Orthorhombic Cu2CdSiTe4 from first principles

This crystal was modelled from Cu2CdSnTe4 (I-42m) by rearranging the Cu and Sn atoms into a pattern of space group Aem2, then replacing Sn by Si.

How was it computed?
r2SCAN: meta-GGA DFT, gave the structure
HSE06: hybrid DFT, relaxed for itself
PBEsol: plane-wave DFT, relaxed for itself

Computing times, on virtual CPUs of a shared AMD EPYC server
Method | k-points | One run
r2SCAN | 4×4×4 | 2.1 min on 2 CPUs
PBEsol | 4×4×4 | 2.5 min on 1 CPU
HSE06 | 4×4×4 | 2.8 min on 8 CPUs
One run is the wall time to compute the 16-atom cell from scratch, at fixed geometry with those k-points, plus any analysis of its bands, orbitals and charges, which differs between methods.

HSE06 tends to make a metal's bands too wide and its moments too large, so a GGA is often nearer to measurement. The density of states is a broadened average over interpolated bands, and can be 20% or more from the value at the Fermi level itself.

Where are the atoms?
The crystal is orthorhombic (Aem2). Its primitive cell in fractional coordinates:
a, b, c = 7.459, 7.459, 8.58 Å; α, β, γ = 90°, 90°, 71.61°
Cu 0.9884 0.4884 0.25
Cu 0.4884 0.9884 0.25
Cu 0.4999 0.4999 0.9925
Cu 0.9999 0.9999 0.5075
Si 0.5099 0.0099 0.75
Si 0.0099 0.5099 0.75
Cd 0.9985 0.9985 0.0157
Cd 0.4985 0.4985 0.4843
Te 0.1382 0.6005 0.0023
Te 0.6382 0.1005 0.4977
Te 0.1291 0.1291 0.2746
Te 0.6355 0.6355 0.7605
Te 0.6005 0.1382 0.0023
Te 0.1005 0.6382 0.4977
Te 0.6291 0.6291 0.2254
Te 0.1355 0.1355 0.7395

What is known of its stability?
At 0 K, PBEsol finds no imaginary vibration at the zone centre.

What does the calculation predict?
Formation energy (eV/atom): r2SCAN gives −0.151, HSE06 gives −0.215, PBEsol gives −0.062
Volume per atom (Å³): r2SCAN gives 28.31, HSE06 gives 28.63, PBEsol gives 27.50
Bulk modulus (GPa): r2SCAN gives 49, PBEsol gives 53
Density of states within 0.4 eV of E_F (states/eV per atom): r2SCAN gives 0.24, HSE06 gives 0.14, PBEsol gives 0.26

It has no band gap in r2SCAN, and the states at the Fermi level are mainly Te p and Cu d. It has none in HSE06 either.